Relaxed structures from a DFT study of Au on Zr's site in ZrO2 (P42/nmc)

They can include metastable forms and reference structures, such as a clean host or a free molecule. Learned potentials proposed many of the starting structures, and made any amorphous part.

A periodic cell (AuO40Zr19, charge -1), relaxed in r2SCAN:
60
Lattice="3.6008 7.2017 -5.2272 3.6008 7.2017 5.2272 7.2017 -3.6008 -5.2272" pbc="T T T"
O 9.94 2.779 -8.076
O 8.152 4.594 -7.556
Zr 6.381 4.487 -6.512
Zr 9.986 4.502 -6.465
O 6.258 6.334 -5.576
O 6.204 2.668 -5.527
O 9.818 2.652 -5.506
O 9.834 6.36 -5.468
O 13.446 9.892 -5.484
O 8.039 8.128 -5.095
O 8.072 0.905 -4.952
O 4.473 4.518 -4.994
O 8.073 4.497 -4.96
O 11.618 8.125 -4.923
Zr 4.526 2.746 -3.951
Zr 8.226 -0.852 -3.89
Zr 8.172 2.712 -3.913
Zr 4.541 6.285 -3.899
Zr 11.667 6.324 -3.895
Zr 8.129 6.376 -3.945
Zr 8.192 9.843 -3.931
Zr 11.778 9.925 -3.931
O 2.703 2.581 -2.963
O 6.35 6.002 -3.042
O 6.409 10.184 -3.003
O 9.936 2.62 -2.886
O 6.312 2.748 -2.935
O 9.983 9.993 -2.883
O 6.423 -0.972 -2.814
O 9.906 6.236 -2.819
O 8.258 8.111 -2.592
O 4.631 0.89 -2.446
O 4.433 4.409 -2.387
O 11.716 8.076 -2.362
O 8.229 11.827 -2.352
O 8.106 0.947 -2.341
O 8.178 4.378 -2.314
O 4.691 8.103 -2.106
Zr 2.814 0.878 -1.437
Zr 6.323 4.454 -1.428
Zr 9.878 8.088 -1.387
Zr 6.396 11.752 -1.403
Zr 6.363 0.912 -1.292
Zr 2.692 4.466 -1.258
Zr 9.937 4.527 -1.235
Au 6.282 8.087 -0.872
O 6.008 6.182 -0.426
O 2.548 2.634 -0.348
O 6.272 2.706 -0.284
O 6.206 10.008 -0.334
O 9.827 6.361 -0.229
O 7.967 8.071 0.224
O 4.381 4.437 0.257
O 8.064 4.527 0.279
O 0.724 0.907 0.476
O 4.074 8.098 0.528
Zr 4.53 6.234 1.299
Zr 8.269 6.257 1.378
O 6.378 6.418 2.212
O 4.512 8.04 3.037

A periodic cell (AuO40Zr19, charge +1), relaxed in r2SCAN:
60
Lattice="3.6008 7.2017 -5.2272 3.6008 7.2017 5.2272 7.2017 -3.6008 -5.2272" pbc="T T T"
O 9.927 2.812 -8.086
O 8.067 4.497 -7.579
Zr 9.911 4.478 -6.556
Zr 6.293 4.509 -6.488
O 6.204 2.691 -5.467
O 10.002 2.712 -5.465
O 6.303 6.331 -5.536
O 13.479 9.945 -5.48
O 10 6.229 -5.421
O 8.088 0.931 -5
O 8.116 4.472 -5.001
O 4.473 4.56 -4.993
O 11.736 8.108 -4.951
O 8.145 8.058 -4.885
Zr 8.154 -0.841 -3.898
Zr 8.102 2.701 -3.896
Zr 4.494 2.816 -3.914
Zr 8.05 6.243 -3.897
Zr 4.517 6.329 -3.914
Zr 8.084 9.874 -3.913
Zr 11.703 9.902 -3.923
Zr 11.651 6.373 -3.848
O 6.286 5.96 -3.009
O 6.316 10.243 -3.009
O 2.69 2.623 -2.927
O 9.914 2.631 -2.897
O 6.292 2.772 -2.898
O 9.878 9.787 -2.86
O 6.362 -1.055 -2.825
O 9.845 6.455 -2.826
O 8.021 0.953 -2.356
O 4.422 4.43 -2.37
O 8.186 4.452 -2.359
O 11.739 8.106 -2.351
O 8.183 11.776 -2.373
O 4.579 0.852 -2.312
O 4.72 8.097 -2.2
O 7.881 8.107 -2.198
Zr 2.704 0.902 -1.393
Zr 6.305 4.418 -1.405
Zr 6.302 11.787 -1.405
Zr 2.71 4.495 -1.261
Zr 9.894 8.126 -1.33
Zr 6.314 0.85 -1.211
Zr 9.893 4.552 -1.212
Au 6.304 8.102 -0.901
O 6.26 6.187 -0.378
O 6.347 10.018 -0.378
O 2.702 2.672 -0.308
O 6.328 2.659 -0.252
O 9.808 6.375 -0.194
O 4.529 4.443 0.235
O 0.857 0.943 0.344
O 8.07 4.495 0.275
O 4.729 8.105 0.367
O 7.877 8.099 0.369
Zr 4.511 6.187 1.313
Zr 8.157 6.23 1.379
O 6.315 6.379 2.301
O 4.428 8.153 2.918

A periodic cell (AuO40Zr19, charge +3), relaxed in r2SCAN:
60
Lattice="3.6008 7.2017 -5.2272 3.6008 7.2017 5.2272 7.2017 -3.6008 -5.2272" pbc="T T T"
O 9.991 2.945 -8.074
O 7.945 4.458 -7.675
Zr 6.164 4.496 -6.616
Zr 9.586 4.509 -6.511
O 6.335 2.793 -5.497
O 6.212 6.239 -5.532
O 13.508 9.898 -5.478
O 9.9 2.695 -5.424
O 9.847 6.329 -5.434
O 4.373 4.42 -5.086
O 8.049 0.966 -5.044
O 8.103 4.532 -5.019
O 8.015 8.104 -4.999
O 11.821 8.066 -5.023
Zr 8.016 -0.813 -4.056
Zr 4.45 6.195 -4.074
Zr 4.546 2.627 -3.967
Zr 8.128 9.882 -3.989
Zr 8.063 2.729 -3.944
Zr 8.171 6.334 -3.941
Zr 11.723 9.932 -3.93
Zr 11.733 6.422 -3.812
O 6.353 -1.15 -2.851
O 2.761 2.689 -2.879
O 9.933 6.438 -2.852
O 6.226 6.578 -2.926
O 6.195 9.648 -2.886
O 9.889 9.805 -2.905
O 6.312 2.731 -2.828
O 9.831 2.664 -2.805
O 4.556 4.601 -2.459
O 7.983 11.605 -2.487
O 8.063 0.81 -2.44
O 8.091 4.62 -2.438
O 8.149 8.117 -2.369
O 11.829 8.182 -2.415
O 4.5 0.788 -2.348
Au 6.372 8.095 -1.596
Zr 2.673 0.913 -1.278
Zr 6.286 0.863 -1.328
Zr 6.331 4.48 -1.318
Zr 9.87 4.499 -1.317
Zr 2.804 4.56 -1.345
Zr 9.974 8.144 -1.267
Zr 6.22 11.655 -1.313
O 4.506 8.114 -1.001
O 6.504 6.477 -0.381
O 6.32 2.65 -0.255
O 2.709 2.792 -0.26
O 10.009 6.253 -0.29
O 6.463 9.689 -0.341
O 4.634 4.53 0.168
O 8.059 4.504 0.19
O 0.971 0.894 0.371
O 4.463 8.114 0.443
O 8.507 8.075 0.362
Zr 8.084 6.314 1.279
Zr 4.398 6.194 1.368
O 6.23 6.261 2.274
O 4.466 8.119 2.88

A periodic cell (AuO40Zr19, charge -3), relaxed in r2SCAN:
60
Lattice="3.6008 7.2017 -5.2272 3.6008 7.2017 5.2272 7.2017 -3.6008 -5.2272" pbc="T T T"
O 9.874 2.503 -8.156
O 8.192 4.559 -7.56
Zr 6.378 4.5 -6.499
Zr 9.959 4.544 -6.496
O 6.448 2.677 -5.576
O 9.759 2.719 -5.577
O 6.368 6.329 -5.504
O 9.817 6.354 -5.536
O 13.563 9.812 -5.512
O 8.081 8.161 -5.021
O 8.134 0.867 -4.905
O 4.672 4.463 -4.943
O 8.075 4.532 -4.906
O 11.505 8.128 -4.914
Zr 8.117 -0.988 -3.956
Zr 8.094 6.382 -3.954
Zr 4.419 2.685 -3.891
Zr 8.104 2.699 -3.92
Zr 4.487 6.275 -3.93
Zr 11.683 6.312 -3.912
Zr 8.117 9.923 -3.932
Zr 11.703 9.899 -3.922
O 6.3 6.065 -2.986
O 6.306 10.139 -2.985
O 6.341 -0.73 -2.903
O 6.269 2.67 -2.939
O 9.938 2.731 -2.939
O 9.869 6.131 -2.901
O 9.933 10.104 -2.93
O 2.641 2.679 -2.824
O 4.313 8.067 -2.548
O 8.297 8.139 -2.547
O 4.474 0.962 -2.341
O 8.126 1.051 -2.266
O 4.448 4.415 -2.309
O 8.083 4.355 -2.267
O 11.616 8.047 -2.333
O 8.158 11.79 -2.308
Zr 2.703 0.899 -1.31
Zr 6.304 0.973 -1.347
Zr 9.904 4.425 -1.346
Zr 2.627 4.499 -1.272
Zr 6.257 4.552 -1.349
Au 6.305 8.094 -1.313
Zr 9.849 8.053 -1.269
Zr 6.349 11.645 -1.346
O 2.641 2.669 -0.276
O 6.25 2.787 -0.283
O 9.996 6.245 -0.309
O 6.34 6.104 -0.068
O 6.268 10.089 -0.072
O 0.926 0.834 0.204
O 4.332 4.534 0.284
O 8.306 4.469 0.314
O 4.267 8.103 0.365
O 8.338 8.094 0.366
Zr 4.587 6.312 1.336
Zr 8.127 6.282 1.316
O 6.364 6.324 2.405
O 4.533 8.044 2.884

A periodic cell (AuO40Zr19, charge -2, atomic moments summing to 0.9 μB), relaxed in r2SCAN:
60
Lattice="3.6008 7.2017 -5.2272 3.6008 7.2017 5.2272 7.2017 -3.6008 -5.2272" pbc="T T T"
O 9.878 2.607 -8.134
O 8.163 4.587 -7.541
Zr 6.35 4.497 -6.518
Zr 9.925 4.511 -6.471
O 9.762 2.682 -5.553
O 6.34 2.704 -5.535
O 9.843 6.354 -5.505
O 13.571 9.84 -5.517
O 6.302 6.274 -5.424
O 8.044 8.126 -4.978
O 11.72 8.068 -4.964
O 8.068 0.889 -4.936
O 4.497 4.446 -4.944
O 8.085 4.523 -4.904
Zr 8.084 -0.954 -3.958
Zr 4.492 2.62 -3.949
Zr 8.113 2.682 -3.914
Zr 11.704 6.247 -3.937
Zr 4.477 6.256 -3.922
Zr 8.125 6.338 -3.91
Zr 8.129 9.914 -3.921
Zr 11.714 9.851 -3.941
O 6.301 10.213 -3.038
O 6.306 -0.723 -2.902
O 6.277 2.697 -2.915
O 2.689 2.772 -2.939
O 9.918 2.753 -2.915
O 9.904 6.2 -2.891
O 9.951 10.105 -2.935
O 6.308 6.298 -2.836
O 4.319 8.151 -2.477
O 8.304 8.188 -2.475
O 11.644 8.101 -2.358
O 4.457 0.98 -2.327
O 8.101 1.037 -2.297
O 4.509 4.534 -2.32
O 8.071 4.483 -2.291
O 8.143 11.786 -2.309
Au 6.302 8.05 -1.514
Zr 6.286 0.929 -1.367
Zr 2.692 0.853 -1.26
Zr 9.908 4.428 -1.336
Zr 2.673 4.491 -1.323
Zr 6.275 4.533 -1.273
Zr 6.313 11.611 -1.322
Zr 9.906 8.045 -1.242
O 2.622 2.681 -0.338
O 6.293 2.72 -0.268
O 10.015 6.226 -0.301
O 6.296 9.81 -0.301
O 6.329 6.11 -0.016
O 0.94 0.838 0.248
O 4.382 4.504 0.263
O 8.267 4.452 0.302
O 8.331 8.036 0.343
O 4.271 8.057 0.35
Zr 4.575 6.282 1.344
Zr 8.084 6.252 1.328
O 6.339 6.333 2.461
O 4.546 8.099 2.887

A periodic cell (AuO40Zr19, atomic moments summing to 0.9 μB), relaxed in r2SCAN:
60
Lattice="3.6008 7.2017 -5.2272 3.6008 7.2017 5.2272 7.2017 -3.6008 -5.2272" pbc="T T T"
O 9.943 2.792 -8.079
O 8.118 4.533 -7.57
Zr 6.35 4.486 -6.498
Zr 9.989 4.492 -6.508
O 6.274 6.324 -5.573
O 6.193 2.673 -5.497
O 9.901 2.678 -5.48
O 13.441 9.927 -5.481
O 9.892 6.299 -5.45
O 8.082 0.917 -4.966
O 4.464 4.536 -4.994
O 8.083 4.478 -4.975
O 8.084 8.087 -4.981
O 11.664 8.119 -4.927
Zr 8.198 -0.856 -3.9
Zr 8.152 2.699 -3.902
Zr 4.516 2.773 -3.929
Zr 4.531 6.303 -3.909
Zr 8.098 6.293 -3.918
Zr 11.676 6.347 -3.876
Zr 8.135 9.852 -3.916
Zr 11.746 9.927 -3.93
O 6.317 5.971 -3.039
O 6.363 10.218 -2.998
O 2.704 2.598 -2.946
O 9.938 2.645 -2.886
O 6.315 2.759 -2.917
O 9.931 9.858 -2.87
O 6.404 -1.009 -2.814
O 9.888 6.365 -2.834
O 4.612 0.877 -2.373
O 4.433 4.404 -2.376
O 8.046 8.097 -2.376
O 8.218 11.794 -2.36
O 8.079 0.963 -2.339
O 8.194 4.446 -2.342
O 11.736 8.091 -2.342
O 4.711 8.105 -2.199
Zr 2.771 0.889 -1.407
Zr 6.33 4.434 -1.42
Zr 9.891 8.107 -1.36
Zr 6.368 11.768 -1.398
Zr 2.708 4.48 -1.259
Zr 6.353 0.889 -1.247
Zr 9.932 4.54 -1.228
Au 6.287 8.093 -0.914
O 6.034 6.183 -0.437
O 2.621 2.649 -0.32
O 6.294 2.687 -0.263
O 6.262 10.01 -0.344
O 9.827 6.364 -0.211
O 4.434 4.429 0.258
O 8.042 4.531 0.274
O 7.908 8.069 0.296
O 0.794 0.917 0.392
O 4.361 8.107 0.391
Zr 4.527 6.208 1.291
Zr 8.232 6.252 1.392
O 6.352 6.408 2.235
O 4.483 8.123 2.97

A periodic cell (AuO40Zr19, charge +2, atomic moments summing to 0.9 μB), relaxed in r2SCAN:
60
Lattice="3.6008 7.2017 -5.2272 3.6008 7.2017 5.2272 7.2017 -3.6008 -5.2272" pbc="T T T"
O 9.992 2.942 -8.091
O 7.95 4.459 -7.677
Zr 6.182 4.499 -6.592
Zr 9.592 4.517 -6.516
O 9.887 2.699 -5.452
O 6.342 2.763 -5.523
O 6.233 6.253 -5.533
O 9.83 6.342 -5.473
O 13.543 9.88 -5.497
O 4.436 4.42 -5.077
O 8.055 0.961 -5.05
O 8.097 4.531 -5.02
O 8.015 8.116 -4.985
O 11.78 8.104 -5.031
Zr 8.042 -0.806 -4.045
Zr 4.531 2.625 -3.974
Zr 4.483 6.181 -4.049
Zr 8.098 9.89 -3.967
Zr 8.076 2.723 -3.945
Zr 8.16 6.335 -3.936
Zr 11.723 9.939 -3.938
Zr 11.767 6.439 -3.845
O 6.365 -1.16 -2.875
O 2.758 2.68 -2.87
O 6.302 2.733 -2.872
O 6.254 6.413 -2.908
O 9.938 6.438 -2.89
O 6.221 9.826 -2.9
O 9.885 9.805 -2.926
O 9.856 2.674 -2.849
O 8.024 11.647 -2.46
O 4.51 0.797 -2.353
O 8.048 0.857 -2.433
O 4.523 4.57 -2.442
O 8.11 4.584 -2.426
O 8.125 8.112 -2.366
O 11.824 8.176 -2.426
Au 6.359 8.09 -1.568
Zr 2.684 0.908 -1.285
Zr 6.286 0.906 -1.322
Zr 2.785 4.548 -1.331
Zr 6.32 4.528 -1.332
Zr 9.876 4.471 -1.325
Zr 9.963 8.122 -1.291
Zr 6.229 11.629 -1.328
O 4.504 8.103 -0.997
O 6.316 2.688 -0.28
O 2.69 2.771 -0.284
O 10.028 6.249 -0.318
O 6.418 6.359 -0.275
O 6.363 9.79 -0.268
O 4.572 4.505 0.181
O 8.118 4.494 0.19
O 8.453 8.063 0.333
O 1.006 0.889 0.435
O 4.421 8.117 0.459
Zr 8.077 6.299 1.276
Zr 4.447 6.183 1.351
O 6.251 6.278 2.315
O 4.48 8.122 2.903

A periodic cell (AuO40Zr19, charge -3), relaxed in r2SCAN:
60
Lattice="3.6008 7.2017 -5.2272 3.6008 7.2017 5.2272 7.2017 -3.6008 -5.2272" pbc="T T T"
O 9.81 2.371 -8.228
O 8.137 4.785 -7.386
Zr 6.358 4.586 -6.42
Zr 9.866 4.671 -6.351
O 9.511 2.762 -5.63
O 13.628 9.803 -5.558
O 6.345 2.757 -5.509
O 6.332 6.444 -5.445
O 9.765 6.528 -5.326
O 11.855 7.921 -5.077
O 7.9 8.381 -5.068
O 7.976 0.985 -5.001
O 4.722 4.56 -4.917
O 8.069 4.652 -4.771
O 11.194 4.435 -4.659
Zr 8.136 -0.76 -4.029
Zr 4.497 2.698 -4.043
Zr 11.746 9.711 -4.045
Zr 8.116 2.789 -3.889
Zr 7.979 6.611 -3.95
Zr 11.456 6.235 -3.762
Zr 4.493 6.283 -3.849
Zr 8.303 10.005 -3.844
O 9.966 2.565 -3.005
O 6.252 2.652 -2.895
O 6.354 6.007 -2.882
O 10.101 10.082 -2.847
O 6.468 -0.932 -2.748
O 9.666 6.129 -2.744
O 8.26 8.253 -2.586
O 4.561 0.841 -2.358
O 8.094 0.984 -2.418
O 4.381 4.3 -2.366
O 11.55 7.946 -2.432
O 8.275 11.804 -2.398
O 8.077 4.102 -2.066
O 4.279 7.415 -2.042
Zr 6.346 11.703 -1.481
Zr 2.73 0.967 -1.388
Zr 6.341 0.969 -1.413
Zr 6.173 4.536 -1.364
Au 5.708 8.63 -1.367
Zr 2.581 4.622 -1.33
Zr 9.86 4.485 -1.182
Zr 9.791 8.113 -1.228
O 2.288 2.762 -0.603
O 6.974 9.99 -0.642
O 6.369 2.702 -0.207
O 9.982 6.292 -0.219
O 6.426 6.036 -0.02
O 4.363 4.537 0.143
O 8.364 8.029 0.344
O 0.866 0.902 0.528
O 8.452 4.408 0.527
Zr 4.638 6.263 1.326
Zr 8.137 6.262 1.366
O 2.797 3.166 1.936
O 6.225 9.613 1.987
O 6.327 6.452 2.428
O 4.435 8.094 3.034

A periodic cell (AuO40Zr19, charge -1), relaxed in r2SCAN:
60
Lattice="3.6008 7.2017 -5.2272 3.6008 7.2017 5.2272 7.2017 -3.6008 -5.2272" pbc="T T T"
O 9.931 2.738 -8.12
O 8.108 4.529 -7.559
Zr 6.316 4.44 -6.547
Zr 9.858 4.478 -6.417
O 9.785 2.626 -5.527
O 6.348 2.697 -5.502
O 9.807 6.368 -5.454
O 13.599 9.854 -5.51
O 6.292 6.175 -5.399
O 8.022 0.867 -4.951
O 4.43 4.381 -5.024
O 11.779 8.064 -4.991
O 8.15 4.492 -4.907
O 7.979 8.1 -4.878
Zr 4.544 2.579 -3.953
Zr 4.463 6.138 -3.987
Zr 8.032 -0.929 -3.911
Zr 8.114 2.634 -3.928
Zr 8.144 6.278 -3.888
Zr 11.686 6.259 -3.941
Zr 11.725 9.829 -3.906
Zr 8.122 9.934 -3.942
O 2.705 2.87 -3.082
O 6.296 10.324 -3.133
O 6.235 -0.78 -2.871
O 6.304 2.727 -2.891
O 9.898 2.728 -2.879
O 9.924 9.988 -2.919
O 9.918 6.328 -2.847
O 6.27 6.435 -2.834
O 4.556 4.574 -2.384
O 11.693 8.16 -2.357
O 8.161 11.772 -2.372
O 8.055 0.985 -2.331
O 4.435 1.052 -2.268
O 8.071 4.596 -2.316
O 8.208 8.194 -2.281
O 4.383 8.395 -2.194
Au 6.287 8.123 -1.737
Zr 6.266 0.905 -1.355
Zr 2.724 4.466 -1.373
Zr 6.304 11.619 -1.375
Zr 9.89 4.425 -1.329
Zr 2.68 0.792 -1.183
Zr 6.288 4.526 -1.232
Zr 9.951 8.011 -1.213
O 6.303 9.718 -0.496
O 2.639 2.688 -0.419
O 6.277 2.687 -0.254
O 10.024 6.177 -0.262
O 6.309 6.144 -0.026
O 4.437 4.491 0.207
O 8.193 4.419 0.267
O 1.018 0.824 0.402
O 8.377 7.997 0.385
O 4.208 8.054 0.422
Zr 8.045 6.212 1.313
Zr 4.574 6.275 1.328
O 6.328 6.364 2.477
O 4.535 8.145 2.96

A periodic cell (AuO40Zr19, charge +3), relaxed in HSE06:
60
Lattice="3.6008 7.2017 -5.2272 3.6008 7.2017 5.2272 7.2017 -3.6008 -5.2272" pbc="T T T"
O 9.984 2.942 -8.089
O 7.944 4.452 -7.656
Zr 6.158 4.498 -6.623
Zr 9.588 4.512 -6.508
O 6.337 2.797 -5.513
O 6.202 6.239 -5.547
O 13.509 9.897 -5.489
O 9.894 2.69 -5.437
O 9.832 6.339 -5.446
O 4.375 4.422 -5.081
O 8.037 0.966 -5.027
O 8.116 4.534 -5.004
O 8.008 8.107 -4.978
O 11.833 8.057 -5.002
Zr 8.01 -0.815 -4.057
Zr 4.447 6.197 -4.078
Zr 4.548 2.628 -3.975
Zr 8.129 9.885 -3.991
Zr 8.062 2.731 -3.949
Zr 8.178 6.337 -3.937
Zr 11.721 9.931 -3.925
Zr 11.736 6.417 -3.8
O 6.349 -1.154 -2.864
O 2.764 2.69 -2.891
O 9.935 6.439 -2.86
O 6.22 6.608 -2.934
O 6.192 9.622 -2.892
O 9.886 9.808 -2.92
O 6.314 2.736 -2.843
O 9.824 2.669 -2.816
O 7.974 11.607 -2.482
O 8.065 0.8 -2.419
O 4.559 4.611 -2.447
O 8.086 4.63 -2.423
O 11.828 8.173 -2.399
O 4.495 0.782 -2.332
O 8.146 8.113 -2.343
Au 6.371 8.095 -1.607
Zr 2.675 0.916 -1.269
Zr 6.284 0.863 -1.332
Zr 6.33 4.48 -1.312
Zr 9.867 4.496 -1.318
Zr 2.808 4.56 -1.348
Zr 9.977 8.141 -1.259
Zr 6.22 11.652 -1.303
O 4.515 8.114 -0.998
O 6.527 6.497 -0.404
O 6.489 9.668 -0.365
O 6.319 2.646 -0.267
O 2.71 2.796 -0.271
O 10.018 6.248 -0.301
O 4.638 4.538 0.181
O 8.055 4.501 0.204
O 0.966 0.895 0.377
O 4.46 8.117 0.409
O 8.534 8.073 0.388
Zr 8.078 6.315 1.279
Zr 4.391 6.2 1.37
O 6.223 6.253 2.259
O 4.467 8.119 2.893

A periodic cell (AuO40Zr19, charge +2, net moment 1 μB), relaxed in HSE06:
60
Lattice="3.6008 7.2017 -5.2272 3.6008 7.2017 5.2272 7.2017 -3.6008 -5.2272" pbc="T T T"
O 9.976 2.928 -8.1
O 7.947 4.464 -7.657
Zr 6.186 4.501 -6.57
Zr 9.592 4.518 -6.508
O 9.878 2.697 -5.466
O 6.329 2.757 -5.529
O 6.237 6.24 -5.484
O 9.805 6.35 -5.48
O 13.56 9.877 -5.516
O 4.416 4.409 -5.062
O 8.045 0.969 -5.043
O 8.104 4.529 -4.999
O 8.001 8.125 -4.975
O 11.827 8.067 -5.022
Zr 8.04 -0.802 -4.065
Zr 4.459 6.178 -4.053
Zr 4.549 2.599 -3.995
Zr 8.099 9.891 -3.96
Zr 8.075 2.714 -3.948
Zr 8.146 6.347 -3.936
Zr 11.723 9.915 -3.937
Zr 11.742 6.424 -3.819
O 6.233 9.943 -2.975
O 6.371 -1.167 -2.884
O 2.765 2.684 -2.939
O 6.298 2.729 -2.885
O 9.853 2.684 -2.864
O 9.918 6.447 -2.901
O 6.228 6.526 -2.854
O 9.895 9.81 -2.94
O 8.037 0.868 -2.419
O 4.543 4.599 -2.424
O 8.079 4.618 -2.405
O 8.123 8.156 -2.363
O 11.816 8.16 -2.416
O 8.053 11.679 -2.444
O 4.511 0.797 -2.342
Au 6.354 8.093 -1.587
Zr 6.24 11.611 -1.356
Zr 2.681 0.895 -1.28
Zr 6.287 0.902 -1.333
Zr 6.311 4.512 -1.303
Zr 9.862 4.463 -1.324
Zr 2.788 4.556 -1.341
Zr 9.959 8.114 -1.295
O 4.502 8.091 -0.977
O 6.451 9.708 -0.383
O 6.337 2.677 -0.287
O 2.673 2.765 -0.348
O 10.058 6.241 -0.35
O 6.382 6.306 -0.198
O 4.549 4.496 0.198
O 8.142 4.482 0.214
O 1.011 0.884 0.445
O 8.476 8.023 0.351
O 4.423 8.119 0.426
Zr 8.067 6.28 1.304
Zr 4.467 6.19 1.358
O 6.251 6.303 2.363
O 4.475 8.136 2.908

A periodic cell (AuO40Zr19, charge +1), relaxed in HSE06:
60
Lattice="3.6008 7.2017 -5.2272 3.6008 7.2017 5.2272 7.2017 -3.6008 -5.2272" pbc="T T T"
O 9.929 2.821 -8.1
O 8.068 4.499 -7.565
Zr 9.918 4.479 -6.56
Zr 6.292 4.511 -6.489
O 6.191 2.687 -5.485
O 10.014 2.715 -5.484
O 6.305 6.336 -5.548
O 13.47 9.945 -5.499
O 10.006 6.221 -5.423
O 8.091 0.936 -4.989
O 8.113 4.466 -4.989
O 4.478 4.564 -4.987
O 8.152 8.058 -4.864
O 11.733 8.102 -4.933
Zr 8.154 -0.837 -3.899
Zr 8.103 2.701 -3.89
Zr 4.49 2.821 -3.922
Zr 8.051 6.239 -3.897
Zr 4.52 6.329 -3.915
Zr 8.083 9.875 -3.915
Zr 11.704 9.902 -3.93
Zr 11.646 6.372 -3.838
O 6.288 5.948 -3.029
O 6.315 10.257 -3.028
O 2.69 2.628 -2.94
O 9.918 2.619 -2.915
O 6.289 2.784 -2.917
O 9.876 9.781 -2.874
O 6.367 -1.056 -2.825
O 9.839 6.458 -2.826
O 4.417 4.426 -2.369
O 8.188 11.778 -2.37
O 4.582 0.843 -2.292
O 8.019 0.955 -2.343
O 8.188 4.448 -2.344
O 11.739 8.103 -2.338
O 4.745 8.098 -2.172
O 7.859 8.106 -2.171
Zr 2.704 0.901 -1.4
Zr 6.301 4.417 -1.415
Zr 6.305 11.787 -1.414
Zr 2.712 4.492 -1.262
Zr 9.888 8.126 -1.333
Zr 6.316 0.846 -1.202
Zr 9.891 4.556 -1.203
Au 6.303 8.101 -0.879
O 6.244 6.194 -0.41
O 6.361 10.009 -0.41
O 2.699 2.667 -0.32
O 6.336 2.659 -0.271
O 9.802 6.383 -0.195
O 4.524 4.439 0.24
O 8.073 4.502 0.294
O 0.85 0.945 0.365
O 4.756 8.109 0.381
O 7.847 8.096 0.382
Zr 4.514 6.182 1.304
Zr 8.162 6.233 1.388
O 6.314 6.375 2.288
O 4.425 8.161 2.937

A periodic cell (AuO40Zr19, net moment 1 μB), relaxed in HSE06:
60
Lattice="3.6008 7.2017 -5.2272 3.6008 7.2017 5.2272 7.2017 -3.6008 -5.2272" pbc="T T T"
O 9.944 2.799 -8.093
O 8.118 4.539 -7.553
Zr 6.349 4.482 -6.499
Zr 9.994 4.493 -6.506
O 6.28 6.322 -5.585
O 6.187 2.668 -5.511
O 9.901 2.68 -5.495
O 9.89 6.298 -5.461
O 13.441 9.922 -5.496
O 8.081 0.916 -4.955
O 4.464 4.534 -4.985
O 8.086 4.474 -4.962
O 8.084 8.09 -4.964
O 11.663 8.119 -4.913
Zr 8.2 -0.858 -3.899
Zr 8.153 2.698 -3.899
Zr 4.515 2.774 -3.932
Zr 4.533 6.302 -3.91
Zr 8.095 6.291 -3.922
Zr 11.671 6.348 -3.876
Zr 8.132 9.857 -3.919
Zr 11.747 9.926 -3.929
O 6.318 5.97 -3.052
O 2.702 2.596 -2.96
O 6.363 10.221 -3.013
O 9.942 2.636 -2.899
O 6.313 2.769 -2.93
O 9.93 9.858 -2.884
O 6.407 -1.011 -2.824
O 9.885 6.369 -2.843
O 4.611 0.872 -2.362
O 4.43 4.401 -2.369
O 8.04 8.098 -2.359
O 8.22 11.798 -2.354
O 8.077 0.962 -2.326
O 8.193 4.443 -2.328
O 11.738 8.089 -2.331
O 4.723 8.105 -2.172
Zr 2.766 0.888 -1.406
Zr 6.326 4.44 -1.426
Zr 9.892 8.104 -1.36
Zr 6.365 11.763 -1.404
Zr 2.709 4.48 -1.257
Zr 6.349 0.889 -1.244
Zr 9.93 4.538 -1.225
Au 6.286 8.094 -0.895
O 6.048 6.198 -0.452
O 6.27 9.998 -0.368
O 2.621 2.65 -0.333
O 6.296 2.691 -0.282
O 9.82 6.365 -0.22
O 4.437 4.43 0.262
O 8.046 4.531 0.292
O 7.891 8.068 0.301
O 0.798 0.915 0.408
O 4.364 8.109 0.405
Zr 4.529 6.205 1.285
Zr 8.232 6.251 1.396
O 6.35 6.409 2.225
O 4.481 8.125 2.989

A periodic cell (AuO40Zr19, charge -1), relaxed in HSE06:
60
Lattice="3.6008 7.2017 -5.2272 3.6008 7.2017 5.2272 7.2017 -3.6008 -5.2272" pbc="T T T"
O 9.943 2.778 -8.09
O 8.154 4.604 -7.541
Zr 6.383 4.483 -6.511
Zr 9.988 4.505 -6.461
O 6.261 6.331 -5.589
O 6.198 2.664 -5.539
O 9.817 2.658 -5.518
O 9.834 6.359 -5.475
O 13.442 9.889 -5.498
O 8.035 8.13 -5.082
O 4.472 4.514 -4.983
O 8.079 0.905 -4.933
O 8.073 4.495 -4.947
O 11.606 8.127 -4.906
Zr 4.524 2.744 -3.951
Zr 8.227 -0.856 -3.89
Zr 8.171 2.712 -3.911
Zr 4.543 6.283 -3.901
Zr 11.665 6.325 -3.897
Zr 8.133 6.377 -3.946
Zr 8.193 9.844 -3.93
Zr 11.779 9.927 -3.934
O 6.35 6.006 -3.051
O 2.701 2.57 -2.98
O 6.407 10.181 -3.015
O 9.936 2.611 -2.9
O 6.312 2.753 -2.947
O 9.989 10.002 -2.897
O 6.426 -0.966 -2.827
O 9.913 6.235 -2.829
O 8.28 8.11 -2.591
O 4.628 0.888 -2.433
O 4.432 4.401 -2.377
O 8.105 0.948 -2.323
O 8.178 4.381 -2.3
O 11.721 8.073 -2.347
O 8.231 11.826 -2.343
O 4.69 8.107 -2.087
Zr 2.806 0.878 -1.433
Zr 6.321 4.461 -1.432
Zr 9.883 8.086 -1.391
Zr 6.394 11.747 -1.408
Zr 6.36 0.914 -1.289
Zr 2.695 4.47 -1.252
Zr 9.938 4.526 -1.233
Au 6.27 8.088 -0.855
O 2.544 2.636 -0.362
O 6.01 6.19 -0.435
O 6.213 10.001 -0.352
O 6.272 2.711 -0.299
O 9.82 6.36 -0.239
O 7.944 8.069 0.226
O 4.377 4.435 0.268
O 8.069 4.532 0.295
O 0.736 0.903 0.483
O 4.083 8.098 0.529
Zr 4.528 6.228 1.296
Zr 8.267 6.262 1.382
O 6.375 6.424 2.198
O 4.51 8.039 3.048
